Relaxed structures: CsRbAg2HfSe4

One point defect at a time was put into CsRbAg2HfSe4: Rb vacancy; Ag vacancy (site 1 of 2); Cs vacancy. The perfect cell has 36 atoms. Its lattice was held, and the atoms relaxed.

CsRbAg2HfSe4 (P2), relaxed in r2SCAN+D3(BJ):
{"group": "P2", "cell": {"a": 6.246, "b": 6.223, "c": 7.629, "beta": 112.75}, "sites": [["Ag", "1b", 0, 0.7348, 0.5], ["Ag", "1d", 0.5, 0.2332, 0.5], ["Cs", "1a", 0, 0.0051, 0], ["Hf", "1d", 0.5, 0.7324, 0.5], ["Rb", "1c", 0.5, 0.47, 0], ["Se", "2e", 0.1677, 0.5029, 0.2865], ["Se", "2e", 0.3719, 0.962, 0.7147]]}

A neutral Rb vacancy in CsRbAg2HfSe4 (P2), 36-atom cell, relaxed in r2SCAN:
{"group": "C2", "cell": {"a": 15.732, "b": 12.565, "c": 11.701, "beta": 102.42}, "sites": [["Ag", "2a", 0, 0.0046, 0], ["Ag", "2a", 0, 0.512, 0], ["Ag", "4c", 0.1231, 0.2586, 0.2452], ["Ag", "4c", 0.1244, 0.7585, 0.2515], ["Ag", "4c", 0.2484, 0.5102, 0.5031], ["Cs", "4c", 0.122, 0.8623, 0.735], ["Cs", "4c", 0.123, 0.3795, 0.7419], ["Hf", "4c", 0.1235, 0.0091, 0.2468], ["Hf", "4c", 0.1254, 0.5092, 0.2518], ["Rb", "2b", 0, 0.1391, 0.5], ["Rb", "4c", 0.2467, 0.1396, 0.9949], ["Se", "4c", 0.0088, 0.6225, 0.8084], ["Se", "4c", 0.0118, 0.1225, 0.8112], ["Se", "4c", 0.1059, 0.8977, 0.4183], ["Se", "4c", 0.107, 0.3907, 0.4184], ["Se", "4c", 0.1454, 0.8926, 0.0792], ["Se", "4c", 0.1467, 0.3974, 0.08], ["Se", "4c", 0.2403, 0.124, 0.6883], ["Se", "4c", 0.243, 0.6235, 0.6969]]}

A neutral Rb vacancy in CsRbAg2HfSe4 (P2), 36-atom cell, relaxed in PBEsol:
{"group": "C2", "cell": {"a": 15.418, "b": 12.35, "c": 11.501, "beta": 102.46}, "sites": [["Ag", "2a", 0, 0.006, 0], ["Ag", "2a", 0, 0.5115, 0], ["Ag", "4c", 0.124, 0.2584, 0.2469], ["Ag", "4c", 0.1246, 0.7584, 0.2499], ["Ag", "4c", 0.249, 0.509, 0.5022], ["Cs", "4c", 0.1222, 0.8646, 0.7365], ["Cs", "4c", 0.123, 0.38, 0.7427], ["Hf", "4c", 0.124, 0.009, 0.2474], ["Hf", "4c", 0.1251, 0.5091, 0.2515], ["Rb", "2b", 0, 0.1383, 0.5], ["Rb", "4c", 0.2482, 0.1391, 0.9964], ["Se", "4c", 0.0112, 0.6245, 0.81], ["Se", "4c", 0.0134, 0.1245, 0.8119], ["Se", "4c", 0.1055, 0.8946, 0.4203], ["Se", "4c", 0.1061, 0.3897, 0.4209], ["Se", "4c", 0.1459, 0.8916, 0.0765], ["Se", "4c", 0.1466, 0.3949, 0.0778], ["Se", "4c", 0.2381, 0.1255, 0.6875], ["Se", "4c", 0.2401, 0.625, 0.6935]]}

A neutral Rb vacancy in CsRbAg2HfSe4 (P2), 36-atom cell, relaxed in r2SCAN+D3(BJ):
{"group": "C2", "cell": {"a": 15.539, "b": 12.446, "c": 11.58, "beta": 102.32}, "sites": [["Ag", "2a", 0, 0.0044, 0], ["Ag", "2a", 0, 0.5126, 0], ["Ag", "4c", 0.1228, 0.2584, 0.2458], ["Ag", "4c", 0.124, 0.7583, 0.2519], ["Ag", "4c", 0.2481, 0.5098, 0.5031], ["Cs", "4c", 0.1226, 0.8637, 0.737], ["Cs", "4c", 0.1236, 0.3778, 0.7436], ["Hf", "4c", 0.1235, 0.0089, 0.2471], ["Hf", "4c", 0.1248, 0.5092, 0.2521], ["Rb", "2b", 0, 0.1406, 0.5], ["Rb", "4c", 0.2478, 0.1409, 0.9958], ["Se", "4c", 0.0111, 0.6231, 0.808], ["Se", "4c", 0.0136, 0.123, 0.8114], ["Se", "4c", 0.105, 0.8968, 0.4203], ["Se", "4c", 0.1054, 0.3902, 0.4204], ["Se", "4c", 0.1462, 0.8917, 0.0779], ["Se", "4c", 0.147, 0.3965, 0.0788], ["Se", "4c", 0.239, 0.1244, 0.6882], ["Se", "4c", 0.2414, 0.6242, 0.6963]]}

A neutral Ag vacancy (site 1 of 2) in CsRbAg2HfSe4 (P2), 36-atom cell, relaxed in r2SCAN:
{"group": "C2", "cell": {"a": 15.732, "b": 12.565, "c": 11.701, "beta": 102.42}, "sites": [["Ag", "2a", 0, 0.0098, 0], ["Ag", "4c", 0.1231, 0.7585, 0.2517], ["Ag", "4c", 0.1289, 0.2585, 0.2479], ["Ag", "4c", 0.2489, 0.5082, 0.4972], ["Cs", "4c", 0.1226, 0.3725, 0.7577], ["Cs", "4c", 0.1242, 0.8725, 0.7506], ["Hf", "4c", 0.1239, 0.5084, 0.2472], ["Hf", "4c", 0.1263, 0.009, 0.2517], ["Rb", "2b", 0, 0.1418, 0.5], ["Rb", "2b", 0, 0.6364, 0.5], ["Rb", "4c", 0.2368, 0.6388, 0.9942], ["Se", "4c", 0.0074, 0.1237, 0.8074], ["Se", "4c", 0.0082, 0.6239, 0.8073], ["Se", "4c", 0.1045, 0.3935, 0.4184], ["Se", "4c", 0.1053, 0.896, 0.4215], ["Se", "4c", 0.145, 0.8951, 0.0813], ["Se", "4c", 0.1467, 0.3932, 0.0817], ["Se", "4c", 0.2384, 0.6215, 0.6889], ["Se", "4c", 0.2409, 0.1234, 0.6931]]}

A neutral Ag vacancy (site 1 of 2) in CsRbAg2HfSe4 (P2), 36-atom cell, relaxed in PBEsol:
{"group": "C2", "cell": {"a": 15.418, "b": 12.35, "c": 11.501, "beta": 102.46}, "sites": [["Ag", "2a", 0, 0.0092, 0], ["Ag", "4c", 0.1235, 0.7583, 0.2516], ["Ag", "4c", 0.1284, 0.2584, 0.2479], ["Ag", "4c", 0.2492, 0.5081, 0.4976], ["Cs", "4c", 0.1227, 0.3742, 0.7564], ["Cs", "4c", 0.1242, 0.8728, 0.7507], ["Hf", "4c", 0.1245, 0.5084, 0.2477], ["Hf", "4c", 0.126, 0.0089, 0.2515], ["Rb", "2b", 0, 0.1408, 0.5], ["Rb", "2b", 0, 0.6363, 0.5], ["Rb", "4c", 0.2401, 0.6389, 0.9956], ["Se", "4c", 0.01, 0.1255, 0.8095], ["Se", "4c", 0.0102, 0.6252, 0.8088], ["Se", "4c", 0.1046, 0.3914, 0.4208], ["Se", "4c", 0.1048, 0.8939, 0.4236], ["Se", "4c", 0.1453, 0.893, 0.079], ["Se", "4c", 0.1472, 0.3918, 0.0794], ["Se", "4c", 0.2366, 0.6233, 0.6876], ["Se", "4c", 0.2382, 0.1254, 0.6909]]}

A neutral Ag vacancy (site 1 of 2) in CsRbAg2HfSe4 (P2), 36-atom cell, relaxed in r2SCAN+D3(BJ):
{"group": "C2", "cell": {"a": 15.539, "b": 12.446, "c": 11.58, "beta": 102.32}, "sites": [["Ag", "2a", 0, 0.0096, 0], ["Ag", "4c", 0.1218, 0.7581, 0.2508], ["Ag", "4c", 0.1277, 0.2585, 0.2466], ["Ag", "4c", 0.249, 0.5077, 0.496], ["Cs", "4c", 0.1236, 0.3725, 0.7552], ["Cs", "4c", 0.1253, 0.8717, 0.7516], ["Hf", "4c", 0.1226, 0.5083, 0.2449], ["Hf", "4c", 0.1259, 0.0089, 0.2523], ["Rb", "2b", 0, 0.143, 0.5], ["Rb", "2b", 0, 0.6385, 0.5], ["Rb", "4c", 0.2398, 0.6403, 0.9946], ["Se", "4c", 0.0099, 0.1237, 0.8076], ["Se", "4c", 0.0112, 0.6241, 0.811], ["Se", "4c", 0.1031, 0.3932, 0.4187], ["Se", "4c", 0.1042, 0.8946, 0.4234], ["Se", "4c", 0.1449, 0.3924, 0.0775], ["Se", "4c", 0.1459, 0.8948, 0.0803], ["Se", "4c", 0.2376, 0.6226, 0.6875], ["Se", "4c", 0.2403, 0.1238, 0.6946]]}

A neutral Cs vacancy in CsRbAg2HfSe4 (P2), 36-atom cell, relaxed in r2SCAN:
35
Lattice="-3.3203 6.2825 -7.1311 3.3203 6.2825 7.1311 9.2976 0 -7.1047" pbc="T T T"
Se 6.221 6.019 -9.164
Cs 3.031 6.341 -7.142
Rb 6.361 9.389 -6.982
Rb 6.487 2.742 -6.937
Se 3.253 3.194 -5.088
Se -0.257 6.033 -5.123
Se 3.247 9.461 -5.085
Se 9.49 3.186 -4.966
Se 6.124 6.055 -5.02
Se 9.476 9.398 -5.006
Se 6.116 12.338 -5.004
Ag 4.649 1.485 -3.552
Hf -1.678 4.599 -3.61
Hf 4.649 4.624 -3.552
Ag 1.489 4.653 -3.65
Ag -1.657 7.729 -3.583
Ag 4.649 7.764 -3.552
Ag 1.494 10.878 -3.607
Hf 4.649 10.9 -3.552
Hf 10.976 4.599 -3.495
Ag 7.808 4.653 -3.455
Ag 10.954 7.729 -3.522
Ag 7.803 10.878 -3.498
Se -0.192 3.186 -2.138
Se 3.173 6.055 -2.085
Se -0.179 9.398 -2.099
Se 3.181 12.338 -2.101
Se 6.045 3.194 -2.017
Se 9.554 6.033 -1.982
Se 6.051 9.461 -2.019
Rb 2.811 2.742 -0.167
Rb 2.936 9.389 -0.123
Cs 0 6.284 0
Cs 6.266 6.341 0.037
Se 3.076 6.019 2.059

A neutral Cs vacancy in CsRbAg2HfSe4 (P2), 36-atom cell, relaxed in PBEsol:
35
Lattice="-3.2494 6.1748 -6.9908 3.2494 6.1748 6.9908 9.1382 0 -6.9833" pbc="T T T"
Se 6.098 5.946 -8.982
Se -0.137 5.965 -9.028
Cs 2.979 6.208 -7.007
Rb 6.217 9.219 -6.887
Rb 6.337 2.728 -6.843
Se 3.162 3.108 -5.011
Se -0.215 5.964 -5.034
Se 6.029 5.964 -4.963
Se 9.288 9.235 -4.959
Se 3.156 9.269 -5.008
Se 9.305 3.109 -4.911
Ag 1.468 4.568 -3.567
Ag 4.569 1.45 -3.492
Hf -1.64 4.529 -3.539
Hf 4.569 4.535 -3.492
Ag -1.611 7.608 -3.5
Ag 4.569 7.623 -3.492
Ag 10.749 7.608 -3.484
Ag 1.472 10.694 -3.533
Hf 4.569 10.704 -3.492
Ag 7.666 10.694 -3.45
Hf 10.778 4.529 -3.444
Ag 7.671 4.568 -3.417
Se -0.166 3.109 -2.072
Se 5.976 3.108 -1.972
Se 3.109 5.964 -2.02
Se -0.149 9.235 -2.024
Se 5.983 9.269 -1.976
Se 9.353 5.964 -1.949
Rb 2.801 2.728 -0.14
Rb 2.922 9.219 -0.096
Cs 0 6.168 0
Cs 6.159 6.208 0.024
Se 3.04 5.946 1.999
Se 9.275 5.965 2.044

A neutral Cs vacancy in CsRbAg2HfSe4 (P2), 36-atom cell, relaxed in r2SCAN+D3(BJ):
35
Lattice="-3.2842 6.2232 -7.0411 3.2842 6.2232 7.0411 9.2085 0 -7.0208" pbc="T T T"
Se -0.141 6.001 -9.089
Se 6.153 5.975 -9.029
Cs 2.992 6.28 -7.051
Rb 6.391 2.738 -6.881
Rb 6.265 9.253 -6.925
Se -0.25 5.991 -5.09
Se 3.207 3.151 -5.048
Se 6.072 6.002 -4.984
Se 9.371 9.313 -4.98
Se 3.198 9.36 -5.043
Se 9.386 3.15 -4.928
Hf -1.661 4.562 -3.568
Ag 1.473 4.615 -3.61
Ag 1.481 10.78 -3.558
Ag 4.604 1.466 -3.51
Hf 4.604 4.575 -3.51
Hf 10.87 4.562 -3.453
Ag -1.632 7.663 -3.534
Ag 4.604 7.687 -3.51
Ag 10.841 7.663 -3.487
Hf 4.604 10.793 -3.51
Ag 7.728 10.78 -3.463
Ag 7.736 4.615 -3.411
Se -0.178 3.15 -2.093
Se 6.001 3.151 -1.973
Se 3.137 6.002 -2.036
Se -0.163 9.313 -2.04
Se 6.011 9.36 -1.978
Se 9.458 5.991 -1.931
Rb 2.817 2.738 -0.139
Rb 2.943 9.253 -0.096
Cs 0 6.229 0
Cs 6.216 6.28 0.03
Se 3.056 5.975 2.008
Se 9.349 6.001 2.068
